Relaxed structures from a DFT study of Zr on Al's site in AlP (F-43m)

They can include metastable forms, forms that only their symmetry keeps from distorting, and reference structures, such as a clean host or a free molecule. Many lattices were held, and may come from another functional.

A supercell with the defect (31 Al, 32 P and 1 Zr atoms, charge +1), relaxed in r2SCAN:
64
Lattice="0 10.945 0 -10.945 0 0 0 0 10.945" pbc="T T T"
Al -2.776 2.772 0.022
Al -5.472 5.468 0.001
Al 0 5.468 0.001
Al -8.169 8.165 0.021
Al -5.472 10.94 0.001
Zr 0 10.941 0.001
P -4.11 1.365 1.37
P -6.829 4.112 1.375
P -1.369 4.106 1.37
P -9.576 6.83 1.37
P -4.116 6.825 1.375
P -6.834 9.571 1.37
P -9.495 1.446 1.451
P -1.449 9.491 1.451
Al -5.471 2.736 2.742
Al -8.204 5.469 2.742
Al -2.741 5.467 2.742
Al -5.473 8.2 2.742
Al -2.776 0.016 2.777
Al -0.02 2.772 2.777
Al -10.924 8.165 2.777
Al -8.169 10.92 2.777
P -6.829 1.37 4.117
P -1.369 1.365 4.111
P -9.57 4.111 4.117
P -4.105 4.101 4.106
P -6.839 6.835 4.106
P -1.374 6.825 4.117
P -9.576 9.571 4.111
P -4.116 9.566 4.117
Al -8.204 2.736 5.474
Al -2.74 2.736 5.472
Al -5.472 5.468 5.473
Al 0 5.468 5.473
Al -8.204 8.2 5.472
Al -2.741 8.2 5.474
Al -5.472 10.94 5.473
Al 0 10.94 5.473
P -9.576 1.364 6.835
P -4.116 1.37 6.83
P -6.839 4.101 6.84
P -1.374 4.111 6.83
P -9.57 6.825 6.83
P -4.105 6.835 6.84
P -6.829 9.566 6.83
P -1.369 9.571 6.835
Al -8.169 0.016 8.17
Al -5.473 2.736 8.205
Al -10.924 2.772 8.17
Al -8.204 5.467 8.205
Al -2.74 5.469 8.205
Al -5.471 8.199 8.205
Al -0.02 8.164 8.17
Al -2.776 10.92 8.17
P -1.45 1.446 9.496
P -9.495 9.491 9.496
P -6.834 1.365 9.577
P -9.575 4.106 9.577
P -4.116 4.111 9.571
P -6.829 6.825 9.571
P -1.369 6.83 9.577
P -4.11 9.571 9.577
Al -8.168 2.772 10.925
Al -2.776 8.165 10.925

A supercell with the defect (107 Al, 108 P and 1 Zr atoms, charge +1), relaxed in r2SCAN:
216
Lattice="0 16.4175 0 -16.4175 0 0 0 0 16.4175" pbc="T T T"
Al -10.932 0 0
Al -5.485 0 0
Al -8.209 2.74 0
Al -2.783 2.782 0.022
Al -5.485 5.485 0.003
Al 0 5.485 0
Al -13.678 8.209 0
Al -8.208 8.209 0
Al -2.74 8.209 0
Al -10.932 10.932 0.003
Al 0 10.932 0
Al -13.636 13.635 0.022
Al -8.209 13.678 0
P -9.574 1.369 1.369
P -4.115 1.369 1.37
P -12.295 4.123 1.375
P -6.844 4.107 1.369
P -1.37 4.114 1.37
P -15.049 6.843 1.369
P -9.572 6.845 1.371
P -4.107 6.843 1.369
P -12.311 9.574 1.369
P -6.845 9.573 1.371
P -1.369 9.574 1.369
P -15.048 12.303 1.37
P -9.574 12.31 1.369
P -4.122 12.296 1.375
P -12.303 15.048 1.37
P -6.844 15.048 1.369
P -1.447 14.97 1.447
P -14.966 1.452 1.455
Al -8.209 0 2.74
Al -10.935 2.739 2.739
Al -5.483 2.743 2.744
Al -13.678 5.483 2.739
Al -8.209 5.476 2.739
Al -2.744 5.483 2.744
Al -10.942 8.209 2.739
Al -5.475 8.209 2.739
Al 0 8.209 2.74
Al -13.674 10.935 2.744
Al -8.209 10.942 2.739
Al -2.739 10.935 2.739
Al -10.935 13.674 2.744
Al -5.482 13.679 2.739
Al -2.78 0.021 2.78
Al -0.022 2.782 2.783
Al -16.397 13.637 2.78
Al -13.636 16.395 2.783
P -12.294 1.375 4.123
P -6.844 1.368 4.107
P -1.37 1.369 4.115
P -15.043 4.123 4.123
P -9.575 4.107 4.107
P -4.106 4.105 4.106
P -12.31 6.843 4.107
P -6.841 6.841 4.106
P -1.369 6.843 4.107
P -15.049 9.574 4.107
P -9.577 9.576 4.106
P -4.107 9.575 4.107
P -12.312 12.312 4.106
P -6.843 12.31 4.107
P -1.375 12.296 4.122
P -15.048 15.047 4.115
P -9.574 15.048 4.107
P -4.122 15.043 4.122
Al -5.485 0.003 5.485
Al 0 0 5.485
Al -13.678 2.739 5.483
Al -8.208 2.74 5.475
Al -2.744 2.743 5.483
Al -10.943 5.475 5.475
Al -5.475 5.475 5.475
Al -0.003 5.485 5.485
Al -13.678 8.209 5.475
Al -8.209 8.209 5.474
Al -2.739 8.209 5.475
Al -16.414 10.933 5.485
Al -10.942 10.943 5.475
Al -5.475 10.943 5.475
Al -13.674 13.674 5.483
Al -8.209 13.678 5.475
Al -2.739 13.679 5.482
Al -10.932 16.414 5.485
P -15.048 1.369 6.843
P -9.573 1.371 6.845
P -4.107 1.368 6.844
P -12.31 4.107 6.843
P -6.841 4.106 6.841
P -1.369 4.107 6.844
P -15.046 6.845 6.845
P -9.576 6.841 6.841
P -4.106 6.841 6.841
P -12.311 9.576 6.841
P -6.841 9.576 6.841
P -1.371 9.573 6.845
P -15.049 12.31 6.844
P -9.577 12.311 6.841
P -4.107 12.31 6.843
P -12.311 15.048 6.844
P -6.845 15.047 6.845
P -1.369 15.048 6.844
Al -13.678 0 8.209
Al -8.208 0 8.208
Al -2.74 0 8.209
Al -10.942 2.74 8.209
Al -5.475 2.74 8.208
Al 0 2.74 8.209
Al -13.678 5.475 8.209
Al -8.209 5.474 8.209
Al -2.739 5.476 8.209
Al -10.943 8.209 8.209
Al -5.474 8.209 8.209
Al 0 8.209 8.208
Al -13.678 10.942 8.208
Al -8.209 10.943 8.209
Al -2.739 10.942 8.209
Al -10.942 13.678 8.209
Al -5.475 13.678 8.209
Al 0 13.678 8.209
P -12.311 1.369 9.574
P -6.845 1.371 9.573
P -1.369 1.369 9.574
P -15.049 4.107 9.574
P -9.577 4.106 9.577
P -4.107 4.107 9.575
P -12.311 6.841 9.577
P -6.841 6.841 9.576
P -1.371 6.845 9.572
P -15.046 9.572 9.573
P -9.576 9.576 9.576
P -4.106 9.576 9.576
P -12.31 12.31 9.575
P -6.841 12.311 9.576
P -1.369 12.31 9.574
P -15.049 15.048 9.574
P -9.572 15.047 9.572
P -4.107 15.048 9.574
Al -10.932 0.003 10.932
Al 0 0 10.932
Al -13.674 2.743 10.935
Al -8.209 2.74 10.942
Al -2.739 2.739 10.935
Al -16.414 5.486 10.932
Al -10.943 5.475 10.943
Al -5.475 5.475 10.943
Al -13.678 8.209 10.942
Al -8.209 8.209 10.943
Al -2.739 8.209 10.942
Al -10.943 10.943 10.943
Al -5.475 10.943 10.942
Al -0.003 10.932 10.932
Al -13.678 13.679 10.935
Al -8.209 13.678 10.942
Al -2.744 13.674 10.935
Al -5.485 16.414 10.932
P -15.048 1.369 12.304
P -9.574 1.369 12.311
P -4.123 1.375 12.294
P -12.312 4.105 12.312
P -6.843 4.107 12.31
P -1.375 4.123 12.295
P -15.049 6.843 12.311
P -9.577 6.841 12.311
P -4.107 6.843 12.31
P -12.31 9.575 12.31
P -6.841 9.576 12.311
P -1.369 9.574 12.311
P -15.043 12.294 12.294
P -9.575 12.31 12.31
P -4.106 12.312 12.312
P -12.295 15.043 12.295
P -6.844 15.048 12.311
P -1.37 15.048 12.303
Al -13.636 0.02 13.636
Al -16.397 2.782 13.636
Al -0.022 13.635 13.636
Al -2.783 16.395 13.636
Al -8.209 0 13.678
Al -10.935 2.743 13.674
Al -5.483 2.739 13.678
Al -13.674 5.482 13.674
Al -8.209 5.475 13.678
Al -2.739 5.483 13.678
Al -10.942 8.209 13.678
Al -5.475 8.209 13.678
Al 0 8.209 13.678
Al -13.678 10.935 13.678
Al -8.208 10.942 13.678
Al -2.744 10.935 13.674
Al -10.935 13.679 13.678
Al -5.483 13.674 13.674
P -12.304 1.369 15.048
P -6.843 1.369 15.048
P -1.455 1.452 14.966
P -15.048 4.114 15.048
P -9.574 4.107 15.049
P -4.123 4.123 15.043
P -12.311 6.843 15.049
P -6.845 6.845 15.046
P -1.369 6.843 15.049
P -15.048 9.574 15.048
P -9.573 9.572 15.046
P -4.107 9.574 15.049
P -12.294 12.294 15.043
P -6.844 12.31 15.049
P -1.37 12.303 15.048
P -14.966 14.963 14.966
P -9.574 15.048 15.049
P -4.115 15.047 15.048
Zr -16.413 0.005 16.413
Al -13.636 2.782 16.397
Al -10.932 5.486 16.414
Al -5.485 10.933 16.414
Al -2.78 13.637 16.397

A supercell with the defect (31 Al, 32 P and 1 Zr atoms, charge +1), relaxed in HSE06 with r2SCAN's correction to the forces for the k-mesh:
64
Lattice="0 10.9393 0 -10.9393 0 0 0 0 10.9393" pbc="T T T"
Al -5.469 0 -0.001
Zr -0.001 0 0.001
Al -2.774 2.775 0.021
Al -5.469 5.47 -0.001
Al 0.001 5.47 -0.001
Al -8.164 8.165 0.021
P -9.492 1.447 1.447
P -4.109 1.368 1.369
P -6.826 4.113 1.374
P -1.369 4.108 1.369
P -9.571 6.831 1.369
P -4.114 6.825 1.374
P -1.449 9.49 1.449
P -6.831 9.57 1.369
Al -5.468 2.74 2.739
Al -8.2 5.471 2.739
Al -2.739 5.469 2.739
Al -5.47 8.2 2.739
Al -2.775 0.022 2.775
Al -0.021 2.776 2.774
Al -10.918 8.165 2.775
Al -8.164 10.919 2.774
P -6.826 1.373 4.114
P -1.369 1.368 4.109
P -9.566 4.113 4.114
P -4.104 4.103 4.104
P -6.837 6.835 4.104
P -1.374 6.825 4.114
P -9.571 9.571 4.109
P -4.114 9.565 4.114
Al -5.469 0.001 5.469
Al 0.001 0 5.469
Al -8.199 2.74 5.47
Al -2.739 2.74 5.468
Al -5.469 5.47 5.469
Al 0.001 5.47 5.469
Al -8.199 8.201 5.468
Al -2.739 8.2 5.47
P -9.571 1.368 6.831
P -4.114 1.373 6.826
P -6.837 4.103 6.837
P -1.374 4.113 6.826
P -9.566 6.826 6.826
P -4.104 6.835 6.837
P -6.826 9.565 6.826
P -1.369 9.57 6.831
Al -8.164 0.022 8.164
Al -5.47 2.74 8.2
Al -10.917 2.776 8.164
Al -8.199 5.469 8.199
Al -2.739 5.471 8.2
Al -5.468 8.2 8.199
Al -0.021 8.165 8.164
Al -2.774 10.919 8.164
P -1.447 1.447 9.492
P -9.492 9.492 9.492
P -6.831 1.368 9.571
P -9.571 4.108 9.571
P -4.114 4.113 9.566
P -6.826 6.825 9.566
P -1.369 6.831 9.571
P -4.109 9.57 9.571
Al -8.164 2.776 10.917
Al -2.775 8.165 10.918

A supercell with the defect (31 Al, 32 P and 1 Zr atoms, charge +1), relaxed in PBEsol with r2SCAN's correction to the forces for the k-mesh:
64
Lattice="0 10.9427 0 -10.9427 0 0 0 0 10.9427" pbc="T T T"
Al -5.471 0 0
Zr 0 0 0
Al -2.773 2.774 0.022
Al -5.471 5.472 0
Al 0 5.472 0
Al -8.169 8.17 0.022
P -9.499 1.443 1.444
P -4.111 1.368 1.369
P -6.829 4.114 1.375
P -1.369 4.11 1.369
P -9.575 6.832 1.369
P -4.115 6.828 1.375
P -1.444 9.498 1.444
P -6.833 9.574 1.369
Al -5.47 2.74 2.739
Al -8.202 5.473 2.739
Al -2.739 5.471 2.739
Al -5.472 8.203 2.739
Al -2.773 0.023 2.773
Al -0.022 2.774 2.773
Al -10.92 8.17 2.773
Al -8.169 10.921 2.773
P -6.829 1.374 4.115
P -1.369 1.368 4.111
P -9.569 4.114 4.115
P -4.105 4.104 4.105
P -6.839 6.838 4.105
P -1.375 6.828 4.115
P -9.575 9.574 4.111
P -4.115 9.568 4.115
Al -5.471 0 5.471
Al 0 0 5.471
Al -8.202 2.74 5.472
Al -2.739 2.74 5.47
Al -5.471 5.472 5.471
Al 0 5.472 5.471
Al -8.202 8.203 5.47
Al -2.739 8.203 5.472
P -9.575 1.368 6.833
P -4.115 1.374 6.829
P -6.839 4.104 6.839
P -1.375 4.114 6.829
P -9.569 6.828 6.829
P -4.105 6.838 6.839
P -6.829 9.568 6.829
P -1.369 9.574 6.833
Al -8.169 0.023 8.169
Al -5.472 2.74 8.202
Al -10.92 2.774 8.169
Al -8.202 5.471 8.202
Al -2.739 5.473 8.202
Al -5.47 8.203 8.202
Al -0.022 8.17 8.169
Al -2.773 10.921 8.169
P -1.444 1.443 9.499
P -9.499 9.498 9.499
P -6.833 1.368 9.575
P -9.575 4.11 9.575
P -4.115 4.114 9.569
P -6.829 6.828 9.569
P -1.369 6.832 9.575
P -4.111 9.574 9.575
Al -8.169 2.774 10.92
Al -2.773 8.17 10.92
